Relaxed structures: TaW3S5Se3

In TaW3S5Se3, one W atom in 9 (site 1 of 3) was replaced by Nb, Mo or Sb. All runs used one cell of 36 atoms, in which the atoms and the lattice relaxed.

TaW3S5Se3 (P3m1), relaxed in HSE06+D3(BJ):
{"group": "P3m1", "cell": {"a": 3.201, "c": 24.233}, "sites": [["S", "1a", 0, 0, 0.0618], ["S", "1a", 0, 0, 0.1883], ["S", "1a", 0, 0, 0.6913], ["S", "1b", "1/3", "2/3", 0.4403], ["S", "1b", "1/3", "2/3", 0.8067], ["Se", "1a", 0, 0, 0.5589], ["Se", "1b", "1/3", "2/3", 0.3077], ["Se", "1b", "1/3", "2/3", 0.9429], ["Ta", "1a", 0, 0, 0.8708], ["W", "1a", 0, 0, 0.3775], ["W", "1b", "1/3", "2/3", 0.1251], ["W", "1b", "1/3", "2/3", 0.6286]]}

Nb substituting for W (site 1 of 3) in TaW3S5Se3 (P3m1), 1 in 9, relaxed in r2SCAN+D3(BJ):
{"group": "P31m", "cell": {"a": 5.665, "c": 25.041}, "sites": [["Nb", "1a", 0, 0, 0.1255], ["S", "1a", 0, 0, 0.437], ["S", "1a", 0, 0, 0.8097], ["S", "2b", "1/3", "2/3", 0.437], ["S", "2b", "1/3", "2/3", 0.8097], ["S", "3c", 0, 0.6589, 0.0644], ["S", "3c", 0, 0.659, 0.1866], ["S", "3c", 0, 0.6667, 0.6889], ["Se", "1a", 0, 0, 0.3094], ["Se", "1a", 0, 0, 0.9407], ["Se", "2b", "1/3", "2/3", 0.3094], ["Se", "2b", "1/3", "2/3", 0.9407], ["Se", "3c", 0, 0.6667, 0.5614], ["Ta", "3c", 0, 0.6667, 0.8712], ["W", "1a", 0, 0, 0.6286], ["W", "2b", "1/3", "2/3", 0.1255], ["W", "2b", "1/3", "2/3", 0.6286], ["W", "3c", 0, 0.6667, 0.3767]]}

Nb substituting for W (site 1 of 3) in TaW3S5Se3 (P3m1), 1 in 9, relaxed in rVV10:
{"group": "P31m", "cell": {"a": 5.748, "c": 25.24}, "sites": [["Nb", "1a", 0, 0, 0.8745], ["S", "1a", 0, 0, 0.191], ["S", "1a", 0, 0, 0.5623], ["S", "2b", "1/3", "2/3", 0.191], ["S", "2b", "1/3", "2/3", 0.5623], ["S", "3c", 0, 0.3333, 0.3106], ["S", "3c", 0, 0.3406, 0.8129], ["S", "3c", 0, 0.3408, 0.9359], ["Se", "1a", 0, 0, 0.0587], ["Se", "1a", 0, 0, 0.6912], ["Se", "2b", "1/3", "2/3", 0.0587], ["Se", "2b", "1/3", "2/3", 0.6912], ["Se", "3c", 0, 0.3333, 0.4394], ["Ta", "3c", 0, 0.3333, 0.1291], ["W", "1a", 0, 0, 0.3713], ["W", "2b", "1/3", "2/3", 0.3713], ["W", "2b", "1/3", "2/3", 0.8745], ["W", "3c", 0, 0.3333, 0.623]]}

Nb substituting for W (site 1 of 3) in TaW3S5Se3 (P3m1), 1 in 9, relaxed in HSE06+D3(BJ):
{"group": "P31m", "cell": {"a": 5.573, "c": 24.086}, "sites": [["Nb", "1a", 0, 0, 0.1256], ["S", "1a", 0, 0, 0.4395], ["S", "1a", 0, 0, 0.8073], ["S", "2b", "1/3", "2/3", 0.4395], ["S", "2b", "1/3", "2/3", 0.8072], ["S", "3c", 0, 0.3334, 0.691], ["S", "3c", 0, 0.3401, 0.1891], ["S", "3c", 0, 0.3403, 0.0621], ["Se", "1a", 0, 0, 0.3067], ["Se", "1a", 0, 0, 0.9438], ["Se", "2b", "1/3", "2/3", 0.3068], ["Se", "2b", "1/3", "2/3", 0.9438], ["Se", "3c", 0, 0.3333, 0.5583], ["Ta", "3c", 0, 0.3333, 0.8716], ["W", "1a", 0, 0, 0.6282], ["W", "2b", "1/3", "2/3", 0.1256], ["W", "2b", "1/3", "2/3", 0.6282], ["W", "3c", 0, 0.3333, 0.3768]]}

Mo substituting for W (site 1 of 3) in TaW3S5Se3 (P3m1), 1 in 9, relaxed in r2SCAN+D3(BJ):
{"group": "P31m", "cell": {"a": 5.636, "c": 25.198}, "sites": [["Mo", "1a", 0, 0, 0.1249], ["S", "1a", 0, 0, 0.4376], ["S", "1a", 0, 0, 0.8093], ["S", "2b", "1/3", "2/3", 0.4376], ["S", "2b", "1/3", "2/3", 0.8093], ["S", "3c", 0, 0.6651, 0.1856], ["S", "3c", 0, 0.6652, 0.0641], ["S", "3c", 0, 0.6667, 0.6893], ["Se", "1a", 0, 0, 0.3102], ["Se", "1a", 0, 0, 0.9399], ["Se", "2b", "1/3", "2/3", 0.3102], ["Se", "2b", "1/3", "2/3", 0.9399], ["Se", "3c", 0, "2/3", 0.562], ["Ta", "3c", 0, 0.6667, 0.8707], ["W", "1a", 0, 0, 0.6291], ["W", "2b", "1/3", "2/3", 0.1248], ["W", "2b", "1/3", "2/3", 0.6291], ["W", "3c", 0, 0.6667, 0.3773]]}

Mo substituting for W (site 1 of 3) in TaW3S5Se3 (P3m1), 1 in 9, relaxed in rVV10:
{"group": "P31m", "cell": {"a": 5.72, "c": 25.375}, "sites": [["Mo", "1a", 0, 0, 0.1251], ["S", "1a", 0, 0, 0.4381], ["S", "1a", 0, 0, 0.8088], ["S", "2b", "1/3", "2/3", 0.4381], ["S", "2b", "1/3", "2/3", 0.8088], ["S", "3c", 0, 0.6652, 0.1862], ["S", "3c", 0, 0.6652, 0.0638], ["S", "3c", 0, 0.6667, 0.6898], ["Se", "1a", 0, 0, 0.3094], ["Se", "1a", 0, 0, 0.9407], ["Se", "2b", "1/3", "2/3", 0.3094], ["Se", "2b", "1/3", "2/3", 0.9407], ["Se", "3c", 0, 0.6667, 0.5612], ["Ta", "3c", 0, 0.6667, 0.8705], ["W", "1a", 0, 0, 0.6292], ["W", "2b", "1/3", "2/3", 0.125], ["W", "2b", "1/3", "2/3", 0.6292], ["W", "3c", 0, 0.6667, 0.3774]]}

Mo substituting for W (site 1 of 3) in TaW3S5Se3 (P3m1), 1 in 9, relaxed in HSE06+D3(BJ):
{"group": "P31m", "cell": {"a": 5.544, "c": 24.236}, "sites": [["Mo", "1a", 0, 0, 0.8749], ["S", "1a", 0, 0, 0.1931], ["S", "1a", 0, 0, 0.5599], ["S", "2b", "1/3", "2/3", 0.1931], ["S", "2b", "1/3", "2/3", 0.5599], ["S", "3c", 0, 0.666, 0.8119], ["S", "3c", 0, 0.6661, 0.9381], ["S", "3c", 0, 0.6667, 0.3086], ["Se", "1a", 0, 0, 0.057], ["Se", "1a", 0, 0, 0.6925], ["Se", "2b", "1/3", "2/3", 0.057], ["Se", "2b", "1/3", "2/3", 0.6925], ["Se", "3c", 0, 0.6667, 0.441], ["Ta", "3c", 0, 0.6667, 0.1291], ["W", "1a", 0, 0, 0.3713], ["W", "2b", "1/3", "2/3", 0.3713], ["W", "2b", "1/3", "2/3", 0.8749], ["W", "3c", 0, 0.6667, 0.6227]]}

Sb substituting for W (site 1 of 3) in TaW3S5Se3 (P3m1), 1 in 9, relaxed in r2SCAN+D3(BJ):
{"group": "P31m", "cell": {"a": 5.736, "c": 25.02}, "sites": [["S", "1a", 0, 0, 0.1904], ["S", "1a", 0, 0, 0.5628], ["S", "2b", "1/3", "2/3", 0.1903], ["S", "2b", "1/3", "2/3", 0.5627], ["S", "3c", 0, 0.3334, 0.3115], ["S", "3c", 0, 0.3663, 0.8124], ["S", "3c", 0, 0.3677, 0.937], ["Sb", "1a", 0, 0, 0.8753], ["Se", "1a", 0, 0, 0.0602], ["Se", "1a", 0, 0, 0.6895], ["Se", "2b", "1/3", "2/3", 0.0605], ["Se", "2b", "1/3", "2/3", 0.6893], ["Se", "3c", 0, 0.3333, 0.4381], ["Ta", "3c", 0, 0.3332, 0.1293], ["W", "1a", 0, 0, 0.3714], ["W", "2b", "1/3", "2/3", 0.3714], ["W", "2b", "1/3", "2/3", 0.8746], ["W", "3c", 0, 0.3333, 0.6226]]}

Sb substituting for W (site 1 of 3) in TaW3S5Se3 (P3m1), 1 in 9, relaxed in rVV10:
{"group": "P31m", "cell": {"a": 5.83, "c": 25.167}, "sites": [["S", "1a", 0, 0, 0.1909], ["S", "1a", 0, 0, 0.5622], ["S", "2b", "1/3", "2/3", 0.1909], ["S", "2b", "1/3", "2/3", 0.5621], ["S", "3c", 0, 0.3333, 0.311], ["S", "3c", 0, 0.3711, 0.8115], ["S", "3c", 0, 0.3728, 0.9377], ["Sb", "1a", 0, 0, 0.8753], ["Se", "1a", 0, 0, 0.0593], ["Se", "1a", 0, 0, 0.6904], ["Se", "2b", "1/3", "2/3", 0.0598], ["Se", "2b", "1/3", "2/3", 0.69], ["Se", "3c", 0, 0.3333, 0.439], ["Ta", "3c", 0, 0.3332, 0.1295], ["W", "1a", 0, 0, 0.3713], ["W", "2b", "1/3", "2/3", 0.3713], ["W", "2b", "1/3", "2/3", 0.8745], ["W", "3c", 0, 0.3333, 0.6224]]}

Sb substituting for W (site 1 of 3) in TaW3S5Se3 (P3m1), 1 in 9, relaxed in HSE06+D3(BJ):
{"group": "P31m", "cell": {"a": 5.641, "c": 24.082}, "sites": [["S", "1a", 0, 0, 0.4395], ["S", "1a", 0, 0, 0.8075], ["S", "2b", "1/3", "2/3", 0.4395], ["S", "2b", "1/3", "2/3", 0.8076], ["S", "3c", 0, 0.6353, 0.0606], ["S", "3c", 0, 0.6372, 0.1899], ["S", "3c", 0, 0.6666, 0.6907], ["Sb", "1a", 0, 0, 0.1246], ["Se", "1a", 0, 0, 0.3075], ["Se", "1a", 0, 0, 0.9433], ["Se", "2b", "1/3", "2/3", 0.3079], ["Se", "2b", "1/3", "2/3", 0.9428], ["Se", "3c", 0, 0.6667, 0.559], ["Ta", "3c", 0, 0.667, 0.8713], ["W", "1a", 0, 0, 0.6284], ["W", "2b", "1/3", "2/3", 0.1254], ["W", "2b", "1/3", "2/3", 0.6284], ["W", "3c", 0, 0.6668, 0.3772]]}
